Relaxed structures: SiGe5N8

One point defect at a time was put into SiGe5N8: N vacancy (site 3 of 8); Si-on-Ge antisite (site 2 of 5); Cu interstitial. The perfect cell has 28 atoms. Its lattice was held, and the atoms relaxed.

A neutral N vacancy (site 3 of 8) in SiGe5N8 (Pm), 28-atom cell, spin-polarized, relaxed in r2SCAN (VASP):
27
Lattice="0 0 6.1035 7.9655 -0.0051 0 3.9783 6.918 0" pbc="T T T"
Ge 5.457 1.198 0.762
Ge 2.278 1.647 0.765
N 3.997 2.317 0.757
N 6.937 2.34 0.763
Ge 4.294 4.147 0.818
N 10.502 4.775 0.788
N 6.514 6.726 0.782
N 5.492 0.186 2.289
N 1.346 2.104 2.289
Si 7.722 2.798 2.289
N 7.878 4.521 2.289
Ge 9.578 5.264 2.289
Ge 6.399 5.646 2.289
Ge 5.457 1.198 3.815
Ge 2.278 1.647 3.812
N 3.997 2.317 3.82
N 6.937 2.34 3.815
Ge 4.294 4.147 3.76
N 10.502 4.775 3.79
N 6.514 6.726 3.795
N 5.472 0.182 5.341
N 1.348 2.106 5.341
Si 7.726 2.826 5.341
N 7.962 4.545 5.341
N 5.055 4.671 5.341
Ge 9.658 5.263 5.341
Ge 6.545 5.722 5.341

A neutral Si-on-Ge antisite (site 2 of 5) in SiGe5N8 (Pm), 28-atom cell, relaxed in r2SCAN (VASP):
28
Lattice="0 0 6.1035 7.9655 -0.0051 0 3.9783 6.918 0" pbc="T T T"
Ge 5.421 1.216 0.763
Si 2.272 1.611 0.763
N 3.892 2.264 0.763
N 6.925 2.341 0.763
Ge 4.203 4.076 0.763
N 10.507 4.831 0.763
N 6.483 6.788 0.763
N 1.392 2.087 2.218
N 5.46 0.201 2.29
Si 7.751 2.807 2.273
N 7.948 4.541 2.279
N 5.067 4.622 2.277
Ge 9.626 5.286 2.287
Ge 6.535 5.726 2.277
Ge 5.474 1.217 3.815
Ge 2.277 1.638 3.815
N 3.993 2.307 3.815
N 6.993 2.319 3.815
Ge 4.231 4.113 3.815
N 10.496 4.795 3.815
N 6.491 6.723 3.815
N 5.46 0.201 5.339
Ge 9.626 5.286 5.342
N 1.392 2.087 5.411
Si 7.751 2.807 5.356
N 7.948 4.541 5.351
N 5.067 4.622 5.352
Ge 6.535 5.726 5.353

A neutral Si-on-Ge antisite (site 2 of 5) in SiGe5N8 (Pm), 28-atom cell, relaxed in PBEsol (VASP):
28
Lattice="0 0 6.1047 7.968 -0.0038 0 3.9807 6.9201 0" pbc="T T T"
Ge 5.417 1.205 0.763
Si 2.271 1.624 0.763
N 3.898 2.266 0.763
N 6.914 2.34 0.763
Ge 4.219 4.076 0.763
N 10.518 4.822 0.763
N 6.489 6.799 0.763
N 1.387 2.096 2.221
N 5.456 0.191 2.291
Si 7.74 2.812 2.274
N 7.951 4.547 2.28
N 5.082 4.625 2.278
Ge 9.635 5.276 2.288
Ge 6.545 5.74 2.278
Ge 5.468 1.208 3.815
Ge 2.275 1.653 3.815
N 3.995 2.308 3.815
N 6.981 2.319 3.815
Ge 4.246 4.114 3.815
N 10.505 4.783 3.815
N 6.496 6.738 3.815
N 5.456 0.191 5.34
Ge 9.635 5.276 5.343
N 1.387 2.096 5.41
Si 7.74 2.812 5.357
N 7.951 4.547 5.351
N 5.082 4.625 5.353
Ge 6.545 5.74 5.353
